Relaxed structures: WC

In WC, every C atom was replaced by B, N or Si. Each began in the structure of WC, and the atoms and the lattice relaxed within its symmetry.

WB (P-6m2), relaxed in PBEsol (VASP):
{"group": "P-6m2", "cell": {"a": 2.948, "c": 3.0}, "sites": [["B", "1f", "2/3", "1/3", 0.5], ["W", "1a", 0, 0, 0]]}

WB (P-6m2), relaxed in LDA (ABINIT):
{"group": "P-6m2", "cell": {"a": 2.93, "c": 2.972}, "sites": [["B", "1f", "2/3", "1/3", 0.5], ["W", "1a", 0, 0, 0]]}

WB (P-6m2), relaxed in r2SCAN (VASP):
{"group": "P-6m2", "cell": {"a": 2.956, "c": 3.006}, "sites": [["B", "1f", "2/3", "1/3", 0.5], ["W", "1a", 0, 0, 0]]}

WB (P-6m2), relaxed in optB88-vdW (CP2K):
{"group": "P-6m2", "cell": {"a": 2.978, "c": 3.005}, "sites": [["B", "1f", "2/3", "1/3", 0.5], ["W", "1a", 0, 0, 0]]}

WN (P-6m2), relaxed in r2SCAN (VASP):
{"group": "P-6m2", "cell": {"a": 2.849, "c": 2.89}, "sites": [["N", "1f", "2/3", "1/3", 0.5], ["W", "1a", 0, 0, 0]]}

WSi (P-6m2), relaxed in PBEsol (VASP):
{"group": "P-6m2", "cell": {"a": 3.109, "c": 3.508}, "sites": [["Si", "1f", "2/3", "1/3", 0.5], ["W", "1a", 0, 0, 0]]}

WSi (P-6m2), relaxed in LDA (ABINIT):
{"group": "P-6m2", "cell": {"a": 3.092, "c": 3.473}, "sites": [["Si", "1f", "2/3", "1/3", 0.5], ["W", "1a", 0, 0, 0]]}

WSi (P-6m2), relaxed in r2SCAN (VASP):
{"group": "P-6m2", "cell": {"a": 3.128, "c": 3.487}, "sites": [["Si", "1f", "2/3", "1/3", 0.5], ["W", "1a", 0, 0, 0]]}

WSi (P-6m2), relaxed in optB88-vdW (CP2K):
{"group": "P-6m2", "cell": {"a": 3.168, "c": 3.497}, "sites": [["Si", "1f", "2/3", "1/3", 0.5], ["W", "1a", 0, 0, 0]]}

WN (P-6m2), held on the lattice of WC, relaxed in PBEsol (VASP):
{"group": "P-6m2", "cell": {"a": 2.901, "c": 2.831}, "sites": [["N", "1f", "2/3", "1/3", 0.5], ["W", "1a", 0, 0, 0]]}

WN (P-6m2), held on the lattice of WC, relaxed in LDA (ABINIT):
{"group": "P-6m2", "cell": {"a": 2.882, "c": 2.811}, "sites": [["N", "1f", "2/3", "1/3", 0.5], ["W", "1a", 0, 0, 0]]}

WN (P-6m2), held on the lattice of WC, relaxed in r2SCAN (VASP):
{"group": "P-6m2", "cell": {"a": 2.908, "c": 2.835}, "sites": [["N", "1f", "2/3", "1/3", 0.5], ["W", "1a", 0, 0, 0]]}

WN (P-6m2), held on the lattice of WC, relaxed in optB88-vdW (CP2K):
{"group": "P-6m2", "cell": {"a": 2.92, "c": 2.844}, "sites": [["N", "1f", "2/3", "1/3", 0.5], ["W", "1a", 0, 0, 0]]}
